Relaxed structures: Pb3TiO5

In Pb3TiO5, one Pb atom in 12 (site 2 of 3) was replaced by Li, Al or Sb. All runs used one cell of 36 atoms, in which the atoms and the lattice relaxed.

Pb3TiO5 (P21), relaxed in r2SCAN:
{"group": "P2_1", "cell": {"a": 5.46, "b": 10.558, "c": 5.65, "beta": 93.63}, "sites": [["O", "2a", 0.1434, 0.9489, 0.3946], ["O", "2a", 0.2014, 0.8084, 0.9013], ["O", "2a", 0.3192, 0.3402, 0.2961], ["O", "2a", 0.3266, 0.3529, 0.7863], ["O", "2a", 0.4117, 0.1048, 0.0398], ["Pb", "2a", 0.0094, 0.2641, 0.5028], ["Pb", "2a", 0.0221, 0.993, 0.0094], ["Pb", "2a", 0.4728, 0.5097, 0.5489], ["Ti", "2a", 0.4714, 0.2723, 0.0466]]}

Li substituting for Pb (site 2 of 3) in Pb3TiO5 (P21), 1 in 12, spin-polarized, relaxed in r2SCAN:
36
Lattice="-5.1244 0.0517 -5.6472 5.7908 0.0631 -5.6869 -0.0101 -10.4479 0.1044" pbc="T T T"
O 1.281 -5.609 -9.011
Li 0.526 -1.864 -9.028
Pb 0.434 -7.57 -8.436
Pb 2.977 0.061 -8.263
Pb -2.315 -0.003 -8.066
O -0.309 -0.603 -7.899
O -1.321 -6.751 -7.26
O 4.193 -6.819 -7.274
O -3.28 -1.565 -6.81
O 2.177 -1.427 -6.761
O 1.48 -7.121 -6.203
O -3.998 -7.126 -6.141
O -1.961 -9.311 -5.985
Ti -2.24 -7.503 -5.881
Ti 3.242 -7.503 -5.867
Pb 0.323 -0.184 -5.778
O 3.538 -9.268 -5.75
Pb 5.598 0.03 -5.743
Pb -5.033 -5.191 -5.498
Pb 0.473 -5.183 -5.539
O -2.833 -4.196 -5.377
O 2.573 -4.08 -5.371
Ti 2.894 -2.306 -5.351
Ti -2.559 -2.411 -5.321
O 4.641 -1.93 -5.076
O -0.79 -2.015 -5.023
O -1.538 -6.803 -4.354
O 3.937 -6.656 -4.394
O -3.452 -1.776 -3.905
O 1.914 -1.572 -3.944
O 1.005 -5.696 -3.362
Pb -2.424 -5.08 -3.037
Pb 3.078 -5.009 -3.036
Pb 0.152 -7.647 -2.778
Pb 0.166 -2.474 -2.778
O -0.703 -0.548 -2.188

Li substituting for Pb (site 2 of 3) in Pb3TiO5 (P21), 1 in 12, spin-polarized, relaxed in PBEsol:
36
Lattice="-5.0709 0.0243 -5.5966 5.762 0.0689 -5.6644 -0.0423 -10.2642 0.0837" pbc="T T T"
Pb 0.721 -5.046 -11.114
O 1.241 -5.459 -8.914
Li 0.574 -1.844 -8.948
Pb 0.441 -7.468 -8.376
Pb 2.939 -10.154 -8.137
Pb -2.349 -10.193 -7.992
O -0.269 -0.501 -7.919
O -1.334 -6.661 -7.199
O 4.12 -6.714 -7.233
O -3.246 -1.542 -6.805
O 2.177 -1.448 -6.792
O -4.006 -7.087 -6.055
O 1.414 -7.062 -6.121
O -1.922 -9.2 -5.89
Ti -2.234 -7.411 -5.808
Ti 3.184 -7.4 -5.816
Pb 0.339 -0.178 -5.78
O 3.477 -9.159 -5.693
Pb 5.626 0.009 -5.714
Pb 0.412 -5.1 -5.499
O -2.825 -4.158 -5.361
O 2.566 -4.068 -5.387
Ti 2.9 -2.298 -5.367
Ti -2.522 -2.379 -5.325
O -0.743 -2.041 -5.051
O 4.659 -1.968 -5.091
O 3.9 -6.553 -4.358
O -1.517 -6.68 -4.303
O 1.931 -1.565 -3.967
O -3.401 -1.704 -3.92
O 0.961 -5.548 -3.296
Pb -2.422 -4.962 -2.986
Pb 3.05 -4.887 -3.013
Pb 0.176 -2.439 -2.79
Pb 0.146 -7.527 -2.734
O -0.665 -0.483 -2.218

Li substituting for Pb (site 2 of 3) in Pb3TiO5 (P21), 1 in 12, spin-polarized, relaxed in HSE06:
36
Lattice="-5.192 0.0795 -5.718 5.8872 0.076 -5.7766 0.0042 -10.6524 0.1421" pbc="T T T"
O 2.306 -1.737 -9.68
O 1.421 -5.799 -9.227
Li 0.472 -1.805 -9.159
Pb 0.52 -7.677 -8.537
Pb 2.984 0 -8.305
Pb -2.356 -0.083 -8.052
O -0.38 -0.704 -7.893
O -1.215 -6.873 -7.362
O -3.346 -1.588 -6.809
O 2.175 -1.403 -6.73
O 1.66 -7.156 -6.394
O -3.911 -7.143 -6.336
O -1.994 -9.417 -6.12
Ti -2.193 -7.601 -6.022
Ti 3.399 -7.586 -6.013
O 3.675 -9.345 -5.924
Pb 0.272 -0.216 -5.819
Pb 5.601 0.033 -5.845
Pb -5.002 -5.302 -5.567
Pb 0.591 -5.304 -5.617
O -2.881 -4.197 -5.371
O 2.578 -4.045 -5.319
Ti -2.654 -2.417 -5.3
Ti 2.88 -2.278 -5.321
O 4.599 -1.845 -5.053
O -0.9 -1.98 -4.978
O -1.53 -6.94 -4.468
O 4.049 -6.776 -4.509
O 1.882 -1.539 -3.923
O 1.103 -5.896 -3.495
Pb -2.4 -5.243 -3.159
Pb 3.156 -5.186 -3.137
Pb 0.195 -7.776 -2.81
Pb 0.132 -2.504 -2.824
O -0.809 -0.665 -2.136
O -1.505 -6.975 -1.61

Al substituting for Pb (site 2 of 3) in Pb3TiO5 (P21), 1 in 12, spin-polarized, relaxed in r2SCAN:
36
Lattice="-5.2198 0.0708 -5.5965 5.7585 0.2333 -5.5107 -0.1553 -10.7343 0.2655" pbc="T T T"
Pb 0.591 -5.116 -10.784
O 1.927 -1.89 -9.316
Al 0.256 -1.482 -9.199
O 1.107 -5.572 -8.571
Pb -2.252 -4.942 -8.166
Pb 0.281 -7.559 -8.129
Pb 3.118 -4.838 -8.117
Pb -2.475 0.126 -8.032
O -0.456 -0.859 -7.752
Pb 2.88 -10.427 -7.641
O -1.454 -6.722 -6.953
O 4.067 -6.581 -6.919
O -3.418 -1.408 -6.637
O 2.377 -1.242 -6.475
O 1.326 -7.138 -5.869
O -1.963 -9.444 -5.839
O -4.104 -7.312 -5.803
O -3.013 -4.188 -5.771
O 2.371 -4.188 -5.84
O 3.493 -9.187 -5.731
Ti -2.333 -7.665 -5.627
Ti 3.112 -7.416 -5.592
Pb 0.154 -0.304 -5.57
Pb 0.262 -5.22 -5.257
Ti -2.786 -2.482 -5.291
Ti 2.752 -2.517 -5.257
O -1.082 -2.055 -4.81
O 4.504 -2.474 -4.681
O -1.63 -6.945 -4.13
O 3.841 -6.736 -4.09
O 1.695 -2.017 -3.888
O 0.914 -5.688 -3.073
Pb 0.029 -7.676 -2.664
Pb 0.026 -2.522 -2.511
O -0.612 -0.439 -2.194
Pb -0.091 -10.297 0.046

Al substituting for Pb (site 2 of 3) in Pb3TiO5 (P21), 1 in 12, spin-polarized, relaxed in PBEsol:
36
Lattice="-5.1609 0.0605 -5.5638 5.7204 0.2255 -5.5033 -0.159 -10.5863 0.2511" pbc="T T T"
Pb 0.549 -5.061 -10.766
O 2.014 -1.839 -9.258
Al 0.323 -1.447 -9.171
O 1.071 -5.473 -8.543
Pb 0.278 -7.485 -8.115
Pb -2.225 -4.861 -8.139
Pb -2.445 0.122 -8.019
O -0.415 -0.829 -7.728
Pb 2.85 -10.261 -7.642
O -1.483 -6.676 -6.944
O 4.026 -6.503 -6.916
O -3.374 -1.41 -6.6
O 2.375 -1.228 -6.449
O 1.281 -7.093 -5.867
O -1.95 -9.357 -5.754
O -4.125 -7.303 -5.76
O 2.368 -4.151 -5.802
O 3.483 -9.079 -5.689
O -2.979 -4.179 -5.726
Ti -2.338 -7.587 -5.592
Ti 3.069 -7.322 -5.585
Pb 0.19 -0.297 -5.536
Pb 0.227 -5.143 -5.276
Ti -2.717 -2.476 -5.266
Ti 2.777 -2.491 -5.233
O -0.988 -2.119 -4.825
O 4.549 -2.464 -4.704
O -1.645 -6.817 -4.114
O 3.788 -6.611 -4.09
O 1.759 -1.968 -3.839
O 0.866 -5.556 -3.073
Pb 0.032 -7.575 -2.672
Pb -2.62 -4.989 -2.627
Pb 0.033 -2.501 -2.516
O -0.583 -0.387 -2.257
Pb -0.036 -10.123 -0.004

Al substituting for Pb (site 2 of 3) in Pb3TiO5 (P21), 1 in 12, spin-polarized, relaxed in HSE06:
36
Lattice="-5.2607 0.094 -5.6353 5.8229 0.2851 -5.5672 -0.1835 -10.884 0.335" pbc="T T T"
O 1.867 -1.849 -9.438
Al 0.202 -1.46 -9.264
O 1.189 -5.62 -8.629
Pb 0.319 -7.574 -8.169
Pb -2.265 -5.035 -8.183
Pb 3.151 -4.853 -8.073
Pb -2.504 0.164 -8.033
O -0.478 -0.815 -7.815
Pb 2.863 -10.558 -7.589
O -1.4 -6.771 -6.957
O 4.134 -6.595 -6.93
O -3.464 -1.4 -6.686
O 2.378 -1.209 -6.494
O -1.973 -9.501 -5.879
O 1.426 -7.147 -5.901
O 2.353 -4.157 -5.907
O 3.537 -9.224 -5.781
O -4.04 -7.312 -5.821
O -3.062 -4.169 -5.809
Ti -2.294 -7.723 -5.643
Ti 3.19 -7.455 -5.611
Pb 0.116 -0.333 -5.617
Pb -5.115 -5.406 -5.252
Ti -2.868 -2.47 -5.325
Ti 2.722 -2.502 -5.29
Pb 0.303 -5.312 -5.219
O -1.189 -2.014 -4.83
O 4.442 -2.459 -4.665
O -1.57 -7.055 -4.147
O 3.902 -6.821 -4.094
O 1.614 -2.024 -3.968
O 0.968 -5.821 -3.07
Pb 0.012 -7.758 -2.621
Pb 0.017 -2.523 -2.54
O -0.676 -0.486 -2.148
Pb -0.176 -10.472 0.119

Sb substituting for Pb (site 2 of 3) in Pb3TiO5 (P21), 1 in 12, relaxed in r2SCAN:
36
Lattice="-5.1293 0.066 -5.6132 5.7103 0.0253 -5.5743 0.0395 -10.5997 0.0864" pbc="T T T"
Pb 0.696 -5.346 -11.036
O 1.252 -5.793 -8.875
Sb 0.556 -2.233 -8.536
Pb 0.403 -7.749 -8.299
Pb -2.347 -10.467 -8.108
Pb 3.107 -10.375 -7.981
O -0.201 -0.562 -7.849
O 4.019 -7.045 -7.198
O -1.419 -6.918 -7.213
O -3.083 -1.686 -6.981
O 2.27 -1.718 -6.993
O -4.04 -7.361 -5.997
O 1.37 -7.301 -5.98
O -1.894 -9.466 -5.855
Ti -2.252 -7.688 -5.795
O 3.455 -9.492 -5.687
Ti 3.14 -7.692 -5.748
Pb 0.408 -5.297 -5.451
Pb 0.178 0.035 -5.544
Pb 5.627 -10.43 -5.442
Ti -2.583 -2.39 -5.388
Ti 2.854 -2.395 -5.373
O -2.859 -4.152 -5.3
O 2.584 -4.152 -5.322
O -0.888 -1.92 -4.977
O 4.584 -1.941 -4.773
O -1.502 -6.838 -4.355
O 3.896 -6.814 -4.341
O -3.67 -1.57 -4.085
O 1.786 -1.629 -4.125
O 0.96 -5.736 -3.276
Pb -2.384 -5.188 -2.972
Pb 3.06 -5.136 -2.957
Pb 0.162 -7.755 -2.791
Pb 0.176 -2.457 -2.749
O -0.558 -0.466 -2.075

Sb substituting for Pb (site 2 of 3) in Pb3TiO5 (P21), 1 in 12, relaxed in PBEsol:
36
Lattice="-5.0603 0.0743 -5.5721 5.6578 0.0229 -5.5558 0.05 -10.4035 0.0937" pbc="T T T"
Pb 0.677 -5.233 -10.965
O 1.212 -5.618 -8.771
Sb 0.626 -2.194 -8.481
Pb 0.401 -7.609 -8.242
Pb -2.301 -10.247 -8.082
Pb 3.109 -10.098 -7.965
O -0.152 -0.492 -7.862
O 3.92 -6.993 -7.175
O -1.466 -6.797 -7.172
O -3.028 -1.679 -6.967
O 2.271 -1.673 -6.989
O -4.041 -7.297 -5.872
O 1.297 -7.229 -5.869
O -1.873 -9.334 -5.767
Ti -2.24 -7.563 -5.722
Ti 3.075 -7.588 -5.683
O 3.398 -9.38 -5.573
Pb 0.293 -10.351 -5.436
Pb 5.631 -10.21 -5.408
Pb 0.367 -5.171 -5.421
O 2.599 -4.116 -5.359
Ti -2.504 -2.359 -5.377
Ti 2.878 -2.363 -5.38
O -2.801 -4.115 -5.258
O -0.785 -1.951 -5.028
O 4.615 -1.952 -4.824
O -1.462 -6.699 -4.309
O 3.854 -6.684 -4.31
O 1.824 -1.62 -4.11
O -3.537 -1.504 -4.061
O 0.914 -5.498 -3.21
Pb -2.346 -5.069 -2.893
Pb 3.048 -4.981 -2.932
Pb 0.199 -7.587 -2.769
Pb 0.154 -2.396 -2.742
O -0.477 -0.32 -2.132

Sb substituting for Pb (site 2 of 3) in Pb3TiO5 (P21), 1 in 12, relaxed in HSE06:
36
Lattice="-5.2454 0.0603 -5.7225 5.7622 0.0429 -5.6119 0.0172 -10.784 0.0964" pbc="T T T"
O 1.867 -1.55 -9.754
O 1.29 -5.96 -9.033
Sb 0.327 -2.281 -8.774
Pb 0.433 -7.861 -8.345
Pb -2.469 0.071 -8.238
Pb 2.985 -10.649 -7.93
O -0.345 -0.672 -7.921
O 4.161 -7.101 -7.252
O -1.363 -7.005 -7.308
O 2.418 -1.818 -7.001
O -3.257 -1.693 -7.025
O -4.017 -7.408 -6.18
O 1.488 -7.342 -6.177
O -1.974 -9.574 -6.076
Ti -2.268 -7.796 -5.947
O 3.546 -9.532 -5.75
Ti 3.24 -7.75 -5.844
Pb 5.595 -10.59 -5.503
Pb -5.075 -5.53 -5.546
Pb 0.475 -5.41 -5.52
Pb 0.039 0.038 -5.543
Ti -2.752 -2.383 -5.417
Ti 2.779 -2.438 -5.366
O 2.522 -4.195 -5.275
O -2.985 -4.135 -5.297
O -1.094 -1.873 -4.967
O 4.501 -1.933 -4.74
O -1.55 -7.027 -4.45
O 3.952 -6.886 -4.417
O 1.658 -1.625 -4.196
O 0.996 -5.973 -3.408
Pb -2.417 -5.328 -3.132
Pb 3.054 -5.309 -3.023
Pb 0.107 -7.927 -2.871
Pb 0.115 -2.428 -2.769
O -0.629 -0.49 -2.035
